Relaxed structures from a DFT study of Co on Mo's site in MoS2 (P63/mmc)

They can include metastable forms and reference structures, such as a clean host or a free molecule. Learned potentials proposed many of the starting structures, and made any amorphous part.

A periodic cell (CoMo17S36, charge -3, net moment 2 μB), relaxed in HSE06:
54
Lattice="9.5196 0 0 4.7598 8.2442 0 0 0 12.4361" pbc="T T T"
S 4.773 0.903 1.536
S 11.1 6.433 1.534
S 1.539 0.937 1.637
S 7.989 0.923 1.64
S 3.16 3.647 1.589
S 6.353 3.663 1.577
S 9.529 3.671 1.61
S 4.777 6.394 1.58
S 7.947 6.425 1.57
Mo 3.232 1.799 3.108
Mo 6.292 1.826 3.106
Co 9.281 1.999 3.1
Mo 4.758 4.564 3.106
Mo 7.919 4.617 3.104
Mo 11.127 4.647 3.107
Mo 6.357 7.286 3.109
Mo 9.53 7.336 3.107
Mo 12.68 7.251 3.104
S 1.55 0.927 4.587
S 7.992 0.927 4.568
S 3.161 3.648 4.625
S 6.355 3.664 4.631
S 9.53 3.672 4.604
S 4.774 6.394 4.634
S 7.949 6.421 4.643
S 4.773 0.901 4.678
S 11.104 6.436 4.678
S 3.177 1.827 7.78
S 6.353 1.828 7.784
S 9.526 1.832 7.783
S 4.766 4.577 7.784
S 7.939 4.578 7.785
S 11.112 4.577 7.786
S 6.35 7.326 7.782
S 9.524 7.328 7.784
S 12.7 7.329 7.784
Mo 1.596 0.916 9.321
Mo 4.766 0.918 9.323
Mo 7.945 0.917 9.323
Mo 3.181 3.661 9.323
Mo 6.355 3.664 9.322
Mo 9.528 3.665 9.325
Mo 4.768 6.414 9.323
Mo 7.939 6.414 9.323
Mo 11.116 6.415 9.322
S 3.176 1.827 10.865
S 6.353 1.829 10.863
S 9.528 1.829 10.864
S 4.766 4.577 10.862
S 7.936 4.578 10.86
S 11.113 4.578 10.86
S 6.351 7.328 10.863
S 9.526 7.327 10.862
S 12.699 7.327 10.86

A periodic cell (CoMo17S36, charge -2, net moment 1 μB), relaxed in HSE06:
54
Lattice="9.5196 0 0 4.7598 8.2442 0 0 0 12.4361" pbc="T T T"
S 1.692 0.809 1.478
S 4.782 0.891 1.545
S 7.914 0.904 1.534
S 3.103 3.663 1.619
S 6.34 3.699 1.609
S 7.986 6.318 1.598
S 4.75 6.388 1.564
S 11.074 6.352 1.596
S 9.488 3.388 1.893
Co 9.609 1.302 2.857
Mo 3.204 1.793 3.082
Mo 6.293 1.873 3.094
Mo 4.725 4.578 3.123
Mo 6.395 7.293 3.059
Mo 9.528 7.314 3.125
Mo 12.664 7.326 3.075
Mo 7.876 4.576 3.225
Mo 11.066 4.598 3.219
S 8.086 1.058 4.448
S 1.533 0.935 4.493
S 4.758 6.448 4.609
S 4.768 0.905 4.652
S 3.15 3.625 4.66
S 6.282 3.661 4.684
S 7.919 6.463 4.673
S 11.13 6.478 4.676
S 9.485 3.847 4.855
S 3.17 1.827 7.788
S 6.346 1.827 7.788
S 9.518 1.827 7.786
S 4.755 4.579 7.787
S 7.93 4.576 7.783
S 11.104 4.576 7.782
S 6.342 7.326 7.789
S 9.519 7.325 7.787
S 12.693 7.328 7.787
Mo 1.587 0.915 9.327
Mo 4.762 0.915 9.325
Mo 7.935 0.917 9.326
Mo 3.172 3.664 9.324
Mo 6.347 3.664 9.324
Mo 9.52 3.663 9.318
Mo 4.76 6.412 9.325
Mo 7.934 6.408 9.322
Mo 11.108 6.409 9.322
S 3.172 1.83 10.86
S 6.345 1.83 10.861
S 9.519 1.83 10.862
S 4.756 4.576 10.86
S 7.934 4.573 10.859
S 11.1 4.574 10.859
S 6.347 7.32 10.859
S 9.518 7.32 10.858
S 12.689 7.324 10.861

A periodic cell (CoMo17S36, charge -2, net moment 3 μB), relaxed in HSE06:
54
Lattice="9.5196 0 0 4.7598 8.2442 0 0 0 12.4361" pbc="T T T"
S 1.628 0.836 1.511
S 7.902 0.858 1.522
S 4.759 0.896 1.554
S 3.128 3.663 1.61
S 6.387 3.668 1.615
S 4.762 6.355 1.57
S 7.963 6.363 1.591
S 11.073 6.371 1.575
S 9.51 3.582 1.772
Co 9.518 1.428 2.917
Mo 3.189 1.811 3.092
Mo 6.309 1.816 3.095
Mo 4.753 4.548 3.123
Mo 6.366 7.268 3.078
Mo 9.517 7.323 3.121
Mo 12.669 7.267 3.077
Mo 7.943 4.611 3.2
Mo 11.087 4.614 3.192
S 1.494 0.943 4.51
S 8.025 0.957 4.506
S 4.755 0.908 4.649
S 4.76 6.397 4.621
S 3.161 3.63 4.66
S 6.346 3.634 4.663
S 7.916 6.471 4.668
S 11.122 6.471 4.677
S 9.513 3.861 4.811
S 3.171 1.825 7.789
S 6.348 1.824 7.789
S 9.519 1.826 7.789
S 4.759 4.574 7.789
S 7.931 4.574 7.786
S 11.106 4.574 7.785
S 6.344 7.324 7.79
S 9.52 7.322 7.789
S 12.694 7.324 7.789
Mo 1.588 0.913 9.328
Mo 4.763 0.912 9.326
Mo 7.937 0.913 9.328
Mo 3.175 3.661 9.326
Mo 6.349 3.66 9.327
Mo 9.522 3.663 9.322
Mo 4.762 6.408 9.326
Mo 7.935 6.407 9.325
Mo 11.11 6.407 9.325
S 3.173 1.827 10.863
S 6.347 1.826 10.863
S 9.52 1.829 10.864
S 4.759 4.572 10.863
S 7.935 4.572 10.863
S 11.103 4.572 10.863
S 6.347 7.32 10.862
S 9.52 7.319 10.862
S 12.692 7.32 10.863

A periodic cell (CoMo17S36, net moment 1 μB), relaxed in HSE06:
54
Lattice="9.5196 0 0 4.7598 8.2442 0 0 0 12.4361" pbc="T T T"
S 4.762 0.9 1.554
S 3.145 3.63 1.581
S 6.369 3.644 1.584
S 9.511 3.701 1.597
S 4.758 6.339 1.555
S 7.925 6.435 1.558
S 11.112 6.434 1.563
S 1.433 0.961 1.699
S 8.101 0.98 1.706
Mo 3.19 1.792 3.108
Mo 6.32 1.806 3.109
Co 9.54 2.049 3.108
Mo 4.75 4.528 3.108
Mo 7.926 4.631 3.108
Mo 11.1 4.613 3.108
Mo 6.292 7.232 3.108
Mo 12.739 7.243 3.107
Mo 9.514 7.338 3.108
S 1.434 0.96 4.519
S 8.101 0.978 4.511
S 3.145 3.631 4.635
S 6.369 3.644 4.632
S 9.511 3.702 4.619
S 4.762 0.899 4.663
S 4.758 6.338 4.66
S 7.925 6.434 4.659
S 11.114 6.434 4.653
S 3.171 1.828 7.792
S 6.348 1.828 7.793
S 9.519 1.831 7.795
S 4.76 4.574 7.795
S 7.933 4.578 7.794
S 11.106 4.578 7.793
S 6.345 7.327 7.793
S 9.52 7.327 7.794
S 12.694 7.327 7.793
Mo 1.589 0.918 9.327
Mo 4.764 0.917 9.327
Mo 7.938 0.917 9.327
Mo 3.176 3.663 9.327
Mo 6.351 3.663 9.327
Mo 9.524 3.665 9.327
Mo 4.764 6.413 9.327
Mo 7.937 6.414 9.327
Mo 11.111 6.414 9.327
S 3.172 1.828 10.862
S 6.348 1.828 10.862
S 9.519 1.831 10.86
S 4.759 4.574 10.86
S 7.933 4.578 10.86
S 11.106 4.578 10.861
S 6.345 7.327 10.861
S 9.521 7.326 10.86
S 12.694 7.326 10.861

A periodic cell (CoMo17S36, charge -2, net moment 5 μB), relaxed in DD-RSH-CAM:
54
Lattice="9.5196 0 0 4.7598 8.2442 0 0 0 12.4361" pbc="T T T"
S 1.643 0.863 1.566
S 4.77 0.888 1.56
S 7.912 0.889 1.583
S 3.135 3.628 1.596
S 6.344 3.644 1.589
S 9.516 3.729 1.559
S 4.753 6.397 1.589
S 7.937 6.405 1.559
S 11.098 6.42 1.562
Mo 3.212 1.762 3.111
Mo 6.309 1.8 3.11
Co 9.537 1.826 3.11
Mo 4.742 4.553 3.11
Mo 7.91 4.616 3.108
Mo 11.077 4.627 3.108
Mo 6.374 7.265 3.111
Mo 9.517 7.314 3.11
Mo 12.663 7.288 3.111
S 7.911 0.887 4.639
S 3.134 3.628 4.623
S 6.346 3.644 4.628
S 4.753 6.395 4.632
S 1.647 0.861 4.658
S 4.772 0.887 4.66
S 9.516 3.723 4.655
S 7.939 6.401 4.66
S 11.098 6.416 4.657
S 3.172 1.818 7.788
S 6.347 1.817 7.789
S 9.519 1.819 7.789
S 4.758 4.566 7.79
S 7.932 4.565 7.79
S 11.104 4.566 7.788
S 6.344 7.314 7.79
S 9.519 7.315 7.791
S 12.692 7.316 7.788
Mo 1.59 0.905 9.326
Mo 4.763 0.907 9.327
Mo 7.937 0.906 9.326
Mo 3.174 3.652 9.326
Mo 6.348 3.652 9.326
Mo 9.522 3.654 9.327
Mo 4.761 6.401 9.326
Mo 7.934 6.401 9.326
Mo 11.11 6.401 9.326
S 3.171 1.817 10.864
S 6.348 1.817 10.864
S 9.52 1.818 10.864
S 4.758 4.565 10.863
S 7.932 4.565 10.863
S 11.105 4.566 10.864
S 6.345 7.314 10.863
S 9.52 7.314 10.862
S 12.692 7.315 10.864

A periodic cell (CoMo17S36, charge -3, net moment 2 μB), relaxed in DD-RSH-CAM:
54
Lattice="9.5196 0 0 4.7598 8.2442 0 0 0 12.4361" pbc="T T T"
S 1.675 0.869 1.484
S 4.767 0.901 1.518
S 7.858 0.882 1.488
S 3.139 3.695 1.599
S 6.366 3.709 1.597
S 7.976 6.343 1.593
S 4.769 6.412 1.559
S 11.066 6.353 1.575
S 9.511 3.407 1.883
Co 9.525 1.326 2.846
Mo 3.242 1.848 3.074
Mo 6.268 1.864 3.074
Mo 4.75 4.598 3.108
Mo 6.393 7.32 3.06
Mo 9.523 7.327 3.114
Mo 12.648 7.308 3.062
Mo 7.903 4.594 3.21
Mo 11.11 4.61 3.2
S 1.518 1.001 4.477
S 8.015 1.02 4.464
S 3.187 3.658 4.649
S 4.766 6.462 4.599
S 4.766 0.917 4.655
S 6.307 3.665 4.657
S 7.921 6.477 4.659
S 11.123 6.475 4.67
S 9.507 3.828 4.833
S 3.175 1.841 7.77
S 6.348 1.841 7.77
S 9.52 1.841 7.766
S 4.76 4.594 7.767
S 7.936 4.589 7.761
S 11.105 4.589 7.76
S 6.344 7.339 7.771
S 9.522 7.339 7.768
S 12.696 7.342 7.769
Mo 1.59 0.93 9.309
Mo 4.765 0.93 9.31
Mo 7.938 0.929 9.31
Mo 3.176 3.679 9.307
Mo 6.351 3.678 9.307
Mo 9.524 3.677 9.302
Mo 4.763 6.425 9.309
Mo 7.937 6.42 9.305
Mo 11.111 6.422 9.305
S 3.175 1.844 10.846
S 6.349 1.844 10.848
S 9.521 1.843 10.848
S 4.761 4.589 10.846
S 7.937 4.585 10.844
S 11.103 4.588 10.845
S 6.349 7.336 10.844
S 9.521 7.334 10.844
S 12.692 7.337 10.847

A periodic cell (CoMo17S36, charge -1), relaxed in DD-RSH-CAM:
54
Lattice="9.5196 0 0 4.7598 8.2442 0 0 0 12.4361" pbc="T T T"
S 1.72 0.794 1.458
S 7.935 0.904 1.515
S 4.8 0.895 1.57
S 3.086 3.651 1.626
S 6.328 3.687 1.604
S 7.971 6.319 1.598
S 4.732 6.367 1.559
S 11.08 6.356 1.602
S 9.476 3.466 1.856
Co 9.632 1.37 2.838
Mo 3.188 1.777 3.083
Mo 6.323 1.882 3.098
Mo 4.717 4.567 3.127
Mo 6.372 7.28 3.055
Mo 9.528 7.314 3.124
Mo 12.684 7.316 3.079
Mo 7.87 4.578 3.224
Mo 11.032 4.6 3.23
S 1.575 0.901 4.505
S 8.105 1.056 4.464
S 4.784 0.911 4.628
S 4.748 6.434 4.614
S 3.134 3.617 4.67
S 6.276 3.65 4.691
S 7.901 6.462 4.67
S 11.134 6.488 4.667
S 9.48 3.884 4.835
S 3.17 1.824 7.791
S 6.346 1.825 7.791
S 9.519 1.825 7.792
S 4.755 4.575 7.791
S 7.928 4.575 7.789
S 11.104 4.576 7.788
S 6.342 7.324 7.793
S 9.518 7.323 7.79
S 12.691 7.326 7.791
Mo 1.588 0.914 9.329
Mo 4.762 0.914 9.326
Mo 7.936 0.915 9.328
Mo 3.172 3.662 9.324
Mo 6.346 3.662 9.326
Mo 9.52 3.663 9.321
Mo 4.759 6.41 9.325
Mo 7.934 6.408 9.324
Mo 11.108 6.409 9.325
S 3.174 1.828 10.86
S 6.344 1.827 10.861
S 9.518 1.83 10.862
S 4.754 4.573 10.86
S 7.932 4.572 10.86
S 11.1 4.573 10.86
S 6.344 7.319 10.859
S 9.518 7.321 10.86
S 12.689 7.322 10.861

A periodic cell (CoMo17S36, charge -1, net moment 4 μB), relaxed in DD-RSH-CAM:
54
Lattice="9.5196 0 0 4.7598 8.2442 0 0 0 12.4361" pbc="T T T"
S 1.673 0.846 1.544
S 7.951 6.419 1.547
S 4.769 0.916 1.575
S 7.91 0.895 1.578
S 3.148 3.658 1.584
S 6.343 3.666 1.575
S 9.502 3.759 1.557
S 4.755 6.433 1.59
S 11.093 6.429 1.559
Mo 3.196 1.802 3.104
Mo 6.32 1.834 3.106
Co 9.575 1.831 3.111
Mo 4.748 4.58 3.105
Mo 7.915 4.629 3.103
Mo 11.075 4.632 3.103
Mo 6.409 7.286 3.106
Mo 9.519 7.326 3.106
Mo 12.641 7.305 3.109
S 4.77 0.917 4.636
S 7.904 0.889 4.644
S 3.147 3.657 4.624
S 6.344 3.666 4.634
S 9.502 3.743 4.64
S 4.757 6.429 4.625
S 1.673 0.843 4.666
S 7.953 6.415 4.663
S 11.09 6.423 4.653
S 3.173 1.833 7.788
S 6.347 1.833 7.788
S 9.52 1.833 7.788
S 4.758 4.581 7.789
S 7.933 4.58 7.789
S 11.105 4.581 7.788
S 6.345 7.329 7.79
S 9.52 7.33 7.79
S 12.693 7.33 7.788
Mo 1.59 0.92 9.324
Mo 4.764 0.922 9.324
Mo 7.937 0.92 9.323
Mo 3.175 3.668 9.323
Mo 6.35 3.668 9.324
Mo 9.523 3.669 9.324
Mo 4.762 6.417 9.324
Mo 7.935 6.416 9.324
Mo 11.111 6.416 9.323
S 3.173 1.833 10.86
S 6.348 1.832 10.86
S 9.52 1.833 10.859
S 4.759 4.58 10.858
S 7.933 4.58 10.858
S 11.106 4.581 10.859
S 6.345 7.328 10.858
S 9.521 7.329 10.857
S 12.692 7.33 10.859

A periodic cell (CoMo17S36, charge +1), relaxed in DD-RSH-CAM:
54
Lattice="9.5196 0 0 4.7598 8.2442 0 0 0 12.4361" pbc="T T T"
S 4.754 6.328 1.547
S 4.761 0.912 1.58
S 3.141 3.627 1.579
S 6.383 3.635 1.581
S 9.506 3.725 1.594
S 7.918 6.446 1.551
S 11.116 6.44 1.567
S 1.436 0.946 1.673
S 8.104 0.966 1.679
Mo 3.157 1.796 3.11
Mo 6.354 1.801 3.108
Co 9.536 2.022 3.104
Mo 4.755 4.518 3.109
Mo 11.083 4.614 3.107
Mo 7.94 4.652 3.108
Mo 6.279 7.226 3.108
Mo 12.75 7.244 3.108
Mo 9.512 7.342 3.108
S 1.435 0.946 4.545
S 8.105 0.965 4.536
S 4.761 0.912 4.638
S 3.139 3.629 4.639
S 6.385 3.635 4.636
S 9.506 3.724 4.618
S 11.117 6.44 4.647
S 4.753 6.328 4.669
S 7.92 6.445 4.665
S 3.173 1.827 7.793
S 6.347 1.826 7.793
S 9.52 1.831 7.796
S 4.76 4.573 7.797
S 7.933 4.578 7.794
S 11.106 4.578 7.793
S 6.346 7.327 7.795
S 9.52 7.328 7.795
S 12.695 7.326 7.795
Mo 1.59 0.919 9.329
Mo 4.764 0.918 9.327
Mo 7.939 0.918 9.327
Mo 3.176 3.664 9.328
Mo 6.352 3.663 9.327
Mo 9.524 3.667 9.326
Mo 4.764 6.413 9.328
Mo 7.937 6.415 9.327
Mo 11.111 6.415 9.326
S 3.173 1.829 10.862
S 6.347 1.828 10.862
S 9.519 1.832 10.858
S 4.759 4.574 10.858
S 7.933 4.58 10.859
S 11.105 4.58 10.86
S 6.346 7.327 10.86
S 9.52 7.327 10.86
S 12.693 7.326 10.86

A periodic cell (CoMo17S36, charge -3, net moment 4 μB), relaxed in DD-RSH-CAM:
54
Lattice="9.5196 0 0 4.7598 8.2442 0 0 0 12.4361" pbc="T T T"
S 9.52 3.782 1.547
S 1.618 0.876 1.571
S 4.743 0.91 1.551
S 7.88 0.872 1.573
S 3.175 3.659 1.583
S 6.38 3.65 1.591
S 4.765 6.41 1.585
S 7.943 6.437 1.556
S 11.099 6.422 1.552
Mo 3.208 1.819 3.106
Mo 6.28 1.789 3.105
Co 9.517 1.896 3.104
Mo 4.771 4.571 3.106
Mo 11.121 4.631 3.105
Mo 7.956 4.657 3.104
Mo 6.38 7.278 3.108
Mo 9.511 7.334 3.106
Mo 12.656 7.265 3.107
S 1.621 0.875 4.643
S 7.881 0.87 4.638
S 6.382 3.649 4.616
S 3.174 3.66 4.628
S 4.764 6.408 4.631
S 4.744 0.909 4.661
S 9.52 3.777 4.662
S 7.945 6.435 4.656
S 11.1 6.42 4.659
S 3.173 1.831 7.783
S 6.348 1.829 7.783
S 9.52 1.833 7.783
S 4.763 4.581 7.784
S 7.934 4.579 7.786
S 11.107 4.579 7.785
S 6.344 7.328 7.785
S 9.52 7.33 7.786
S 12.695 7.331 7.782
Mo 1.59 0.918 9.322
Mo 4.762 0.92 9.324
Mo 7.939 0.918 9.324
Mo 3.179 3.666 9.323
Mo 6.35 3.664 9.323
Mo 9.524 3.668 9.324
Mo 4.762 6.416 9.324
Mo 7.934 6.415 9.324
Mo 11.113 6.415 9.322
S 3.172 1.831 10.864
S 6.349 1.829 10.865
S 9.521 1.832 10.864
S 4.763 4.58 10.863
S 7.931 4.579 10.86
S 11.109 4.58 10.861
S 6.345 7.329 10.863
S 9.523 7.328 10.862
S 12.694 7.329 10.863

A periodic cell (CoMo17S36, charge -2, net moment 3 μB), relaxed in DD-RSH-CAM:
54
Lattice="9.5196 0 0 4.7598 8.2442 0 0 0 12.4361" pbc="T T T"
S 1.718 0.82 1.488
S 7.837 0.858 1.508
S 4.767 0.892 1.552
S 3.125 3.659 1.622
S 6.356 3.678 1.61
S 7.975 6.348 1.581
S 4.751 6.403 1.576
S 11.068 6.36 1.586
S 9.504 3.592 1.734
Co 9.554 1.418 2.927
Mo 3.221 1.79 3.101
Mo 6.292 1.83 3.097
Mo 4.744 4.578 3.123
Mo 6.413 7.283 3.078
Mo 9.519 7.314 3.121
Mo 12.638 7.3 3.083
Mo 7.906 4.607 3.189
Mo 11.071 4.606 3.189
S 1.599 0.911 4.555
S 7.963 0.95 4.551
S 4.755 6.445 4.612
S 4.776 0.899 4.661
S 3.159 3.638 4.657
S 6.319 3.647 4.664
S 7.929 6.448 4.678
S 11.11 6.452 4.669
S 9.504 3.824 4.785
S 3.171 1.825 7.789
S 6.347 1.825 7.789
S 9.519 1.825 7.789
S 4.758 4.576 7.788
S 7.932 4.574 7.785
S 11.104 4.574 7.784
S 6.344 7.324 7.79
S 9.52 7.323 7.789
S 12.692 7.325 7.788
Mo 1.589 0.913 9.328
Mo 4.763 0.914 9.326
Mo 7.936 0.914 9.328
Mo 3.173 3.661 9.324
Mo 6.349 3.661 9.325
Mo 9.521 3.662 9.322
Mo 4.761 6.41 9.325
Mo 7.934 6.407 9.324
Mo 11.11 6.407 9.325
S 3.173 1.827 10.862
S 6.345 1.827 10.863
S 9.519 1.828 10.864
S 4.757 4.573 10.861
S 7.934 4.571 10.861
S 11.103 4.572 10.862
S 6.346 7.319 10.862
S 9.519 7.319 10.861
S 12.691 7.321 10.863

A periodic cell (CoMo17S36, charge -2, net moment 5 μB), relaxed in DD-RSH-CAM:
54
Lattice="9.5196 0 0 4.7598 8.2442 0 0 0 12.4361" pbc="T T T"
S 1.625 0.866 1.57
S 4.759 0.888 1.563
S 7.9 0.877 1.582
S 3.149 3.635 1.589
S 6.366 3.632 1.589
S 9.513 3.768 1.556
S 4.758 6.383 1.582
S 7.931 6.429 1.56
S 11.102 6.423 1.553
Mo 3.199 1.781 3.107
Mo 6.306 1.785 3.111
Co 9.503 1.793 3.132
Mo 4.758 4.546 3.108
Mo 7.939 4.638 3.099
Mo 11.095 4.634 3.104
Mo 6.356 7.264 3.113
Mo 9.517 7.318 3.107
Mo 12.67 7.254 3.112
S 3.147 3.636 4.622
S 6.371 3.636 4.621
S 9.515 3.736 4.631
S 4.758 6.376 4.64
S 1.631 0.859 4.652
S 4.756 0.886 4.653
S 7.888 0.867 4.654
S 7.936 6.415 4.653
S 11.099 6.415 4.662
S 3.172 1.819 7.79
S 6.347 1.818 7.79
S 9.519 1.821 7.79
S 4.759 4.565 7.792
S 7.933 4.567 7.793
S 11.105 4.566 7.792
S 6.345 7.315 7.791
S 9.519 7.316 7.792
S 12.693 7.316 7.79
Mo 1.589 0.906 9.327
Mo 4.763 0.907 9.327
Mo 7.936 0.906 9.327
Mo 3.175 3.653 9.328
Mo 6.35 3.652 9.329
Mo 9.523 3.655 9.329
Mo 4.763 6.402 9.327
Mo 7.935 6.402 9.328
Mo 11.111 6.401 9.327
S 3.172 1.817 10.866
S 6.348 1.816 10.865
S 9.52 1.819 10.865
S 4.759 4.565 10.864
S 7.932 4.567 10.865
S 11.107 4.567 10.865
S 6.345 7.316 10.863
S 9.521 7.314 10.863
S 12.694 7.315 10.863

A periodic cell (CoMo17S36, net moment 3 μB), relaxed in DD-RSH-CAM:
54
Lattice="9.5196 0 0 4.7598 8.2442 0 0 0 12.4361" pbc="T T T"
S 7.947 6.424 1.545
S 1.644 0.847 1.578
S 4.772 0.903 1.558
S 7.973 0.909 1.64
S 3.14 3.644 1.587
S 6.338 3.663 1.582
S 9.481 3.763 1.567
S 4.757 6.399 1.578
S 11.088 6.423 1.554
Mo 3.201 1.791 3.107
Mo 6.295 1.837 3.119
Co 9.6 1.938 3.107
Mo 4.738 4.568 3.109
Mo 7.901 4.64 3.109
Mo 11.073 4.625 3.109
Mo 6.393 7.258 3.107
Mo 9.516 7.328 3.108
Mo 12.659 7.271 3.103
S 1.637 0.847 4.636
S 7.97 0.916 4.572
S 3.14 3.643 4.63
S 6.337 3.669 4.644
S 4.754 6.403 4.635
S 4.759 0.9 4.663
S 9.485 3.766 4.654
S 7.947 6.422 4.672
S 11.093 6.425 4.661
S 3.172 1.831 7.793
S 6.347 1.83 7.793
S 9.519 1.832 7.793
S 4.757 4.579 7.793
S 7.93 4.58 7.794
S 11.105 4.58 7.793
S 6.344 7.327 7.794
S 9.52 7.328 7.794
S 12.692 7.329 7.793
Mo 1.589 0.919 9.327
Mo 4.763 0.919 9.327
Mo 7.938 0.919 9.327
Mo 3.175 3.666 9.327
Mo 6.349 3.667 9.326
Mo 9.522 3.667 9.326
Mo 4.763 6.415 9.327
Mo 7.935 6.415 9.326
Mo 11.11 6.415 9.327
S 3.172 1.83 10.861
S 6.347 1.831 10.86
S 9.519 1.832 10.861
S 4.757 4.578 10.86
S 7.93 4.58 10.859
S 11.105 4.579 10.86
S 6.345 7.327 10.86
S 9.52 7.327 10.86
S 12.692 7.329 10.861

A periodic cell (CoMo17S36, charge +1, net moment 2 μB), relaxed in HSE06:
54
Lattice="9.5196 0 0 4.7598 8.2442 0 0 0 12.4361" pbc="T T T"
S 1.604 0.898 1.574
S 4.766 0.915 1.573
S 7.927 0.907 1.574
S 3.16 3.653 1.577
S 6.37 3.652 1.577
S 9.507 3.736 1.565
S 4.759 6.404 1.569
S 7.935 6.428 1.556
S 11.106 6.422 1.572
Mo 3.17 1.794 3.105
Mo 6.346 1.795 3.111
Co 9.516 1.855 3.104
Mo 4.763 4.564 3.105
Mo 7.949 4.622 3.106
Mo 11.088 4.602 3.105
Mo 6.361 7.315 3.104
Mo 9.517 7.334 3.105
Mo 12.681 7.319 3.1
S 1.601 0.898 4.634
S 4.761 0.913 4.64
S 7.925 0.909 4.638
S 3.159 3.654 4.633
S 6.371 3.655 4.637
S 9.509 3.737 4.647
S 4.756 6.405 4.638
S 11.108 6.423 4.636
S 7.935 6.428 4.655
S 3.175 1.831 7.791
S 6.347 1.83 7.791
S 9.521 1.833 7.791
S 4.761 4.58 7.792
S 7.934 4.58 7.79
S 11.107 4.58 7.79
S 6.347 7.329 7.791
S 9.519 7.329 7.792
S 12.694 7.329 7.79
Mo 1.591 0.92 9.324
Mo 4.765 0.92 9.325
Mo 7.938 0.92 9.324
Mo 3.177 3.667 9.324
Mo 6.352 3.667 9.323
Mo 9.524 3.668 9.323
Mo 4.764 6.417 9.325
Mo 7.936 6.416 9.324
Mo 11.111 6.416 9.323
S 3.173 1.832 10.858
S 6.348 1.832 10.858
S 9.521 1.833 10.857
S 4.761 4.58 10.855
S 7.934 4.581 10.856
S 11.107 4.582 10.856
S 6.347 7.329 10.857
S 9.52 7.328 10.856
S 12.692 7.329 10.857

A periodic cell (CoMo17S36, net moment 3 μB), relaxed in HSE06:
54
Lattice="9.5196 0 0 4.7598 8.2442 0 0 0 12.4361" pbc="T T T"
S 1.651 0.849 1.565
S 4.778 0.895 1.576
S 7.953 0.924 1.602
S 3.13 3.628 1.584
S 6.323 3.652 1.574
S 9.495 3.697 1.578
S 4.751 6.406 1.579
S 7.939 6.398 1.553
S 11.105 6.41 1.578
Mo 3.18 1.764 3.107
Mo 6.331 1.823 3.11
Co 9.597 1.807 3.111
Mo 4.729 4.56 3.108
Mo 7.892 4.597 3.108
Mo 11.052 4.588 3.107
Mo 6.378 7.28 3.11
Mo 9.517 7.309 3.109
Mo 12.675 7.321 3.109
S 4.776 0.894 4.642
S 7.947 0.92 4.626
S 3.129 3.627 4.631
S 6.323 3.653 4.644
S 9.497 3.689 4.632
S 4.751 6.404 4.639
S 11.104 6.407 4.639
S 1.65 0.847 4.652
S 7.941 6.395 4.664
S 3.172 1.818 7.793
S 6.345 1.818 7.793
S 9.519 1.819 7.793
S 4.756 4.566 7.794
S 7.931 4.566 7.793
S 11.104 4.567 7.792
S 6.344 7.314 7.794
S 9.518 7.315 7.794
S 12.691 7.316 7.792
Mo 1.588 0.905 9.328
Mo 4.762 0.906 9.328
Mo 7.936 0.906 9.327
Mo 3.173 3.653 9.327
Mo 6.348 3.653 9.327
Mo 9.521 3.654 9.327
Mo 4.76 6.403 9.328
Mo 7.934 6.401 9.327
Mo 11.109 6.402 9.327
S 3.172 1.817 10.862
S 6.346 1.818 10.862
S 9.519 1.819 10.862
S 4.756 4.566 10.861
S 7.931 4.566 10.861
S 11.104 4.567 10.862
S 6.344 7.314 10.861
S 9.519 7.314 10.861
S 12.69 7.316 10.862

A periodic cell (CoMo17S36, charge -1, net moment 4 μB), relaxed in HSE06:
54
Lattice="9.5196 0 0 4.7598 8.2442 0 0 0 12.4361" pbc="T T T"
S 1.621 0.877 1.579
S 4.776 0.914 1.572
S 7.956 0.929 1.592
S 3.136 3.644 1.585
S 6.346 3.658 1.578
S 9.504 3.738 1.577
S 4.754 6.4 1.572
S 7.938 6.427 1.558
S 11.113 6.435 1.571
Mo 3.176 1.777 3.105
Mo 6.34 1.825 3.106
Co 9.571 1.861 3.105
Mo 4.744 4.564 3.106
Mo 7.913 4.631 3.106
Mo 11.065 4.618 3.106
Mo 6.357 7.284 3.105
Mo 9.523 7.333 3.106
Mo 12.697 7.312 3.105
S 1.621 0.876 4.631
S 4.776 0.913 4.639
S 7.957 0.928 4.619
S 3.136 3.643 4.626
S 6.347 3.658 4.633
S 9.505 3.737 4.635
S 4.754 6.399 4.639
S 11.114 6.434 4.64
S 7.939 6.427 4.653
S 3.173 1.832 7.788
S 6.347 1.832 7.788
S 9.52 1.833 7.788
S 4.758 4.58 7.789
S 7.933 4.58 7.788
S 11.106 4.581 7.788
S 6.346 7.329 7.789
S 9.52 7.33 7.789
S 12.693 7.33 7.788
Mo 1.59 0.919 9.324
Mo 4.763 0.92 9.324
Mo 7.937 0.92 9.324
Mo 3.175 3.666 9.324
Mo 6.35 3.667 9.324
Mo 9.523 3.668 9.324
Mo 4.763 6.416 9.324
Mo 7.936 6.416 9.324
Mo 11.111 6.416 9.323
S 3.173 1.831 10.86
S 6.348 1.831 10.86
S 9.52 1.833 10.859
S 4.759 4.579 10.858
S 7.933 4.58 10.858
S 11.106 4.581 10.859
S 6.346 7.329 10.859
S 9.521 7.329 10.859
S 12.693 7.329 10.86
